Computed properties of La4PtSeTeS (Imma)

This crystal was derived from La4PtSeS2 (P2/m) by rearranging the S and Se atoms into a pattern of space group Imma, then replacing 50% of the S by Te in an ordered pattern.

Our DFT code relaxed the cell in r2SCAN, with our DFT code's soft PAW datasets, plane waves to 500 eV, Gaussian smearing of 0.1 eV. That geometry also served for the hybrid HSE06 (our DFT code). A copy was also relaxed with PBEsol (our DFT code) and the machine-learned potential PET-MAD-S 1.6.

Computing times, on virtual CPUs of a shared AMD EPYC server
Method | k-points | One run
r2SCAN (our DFT code) | 5×5×5 | 93 s on 2 CPUs
r2SCAN (VASP) | 5×5×5 | not given
PBEsol (our DFT code) | 5×5×5 | 1.8 min on 1 CPU
rMS-RPBEl (VASP) | 5×5×5 | not given
r2SCAN+SOC (our DFT code) | 5×5×5 | 1.7 min on 6 CPUs
HSE06 (our DFT code) | 5×5×5 | 65 s on 16 CPUs
PET-MAD-S 1.6 | n/a | 1.1 s on 1 CPU
One run is the wall time to compute the 16-atom cell from scratch, at fixed geometry with those k-points, plus any analysis of its bands, orbitals and charges, which differs between methods.

The formation energy's elemental references include the S8 molecule. HSE06 tends to make a metal's bands too wide and its moments too large, so a GGA is often nearer to measurement. The density of states is a broadened average over interpolated bands, and can be 20% or more from the value at the Fermi level itself.

Method | Formation energy (eV/atom) | Volume per atom (Å³) | Bulk modulus (GPa) | Density of states within 0.4 eV of E_F (states/eV per atom)
r2SCAN | −1.852 | 29.46 | n/a | 0.68
HSE06 | n/a | n/a | n/a | 0.54
PBEsol | −1.618 | 28.08 | n/a | 0.67
PET-MAD-S 1.6 | −1.888 | 29.15 | 64 | n/a

It has no band gap in r2SCAN. It has none in HSE06 either.

At 0 K, PET-MAD-S 1.6 finds no imaginary vibration at the zone centre. Its r2SCAN energy of mixing from La4PtSeS2 and La4PtSeTe2 in the Imma structure is +71 meV/atom.

data_La4PtSeTeS
_symmetry_space_group_name_H-M 'Imma'
_symmetry_Int_Tables_number 74
_cell_length_a 8.588
_cell_length_b 12.487
_cell_length_c 8.791
_cell_angle_alpha 90
_cell_angle_beta 90
_cell_angle_gamma 90
loop_
_atom_site_label
_atom_site_fract_x
_atom_site_fract_y
_atom_site_fract_z
Te1 0 0 0.5
Se1 0 0 0
S1 0.25 0.25 0.25
La1 0.25 0.0073 0.25
La2 0 0.25 0.5113
La3 0 0.75 0.018
Pt1 0.25 0.25 0.75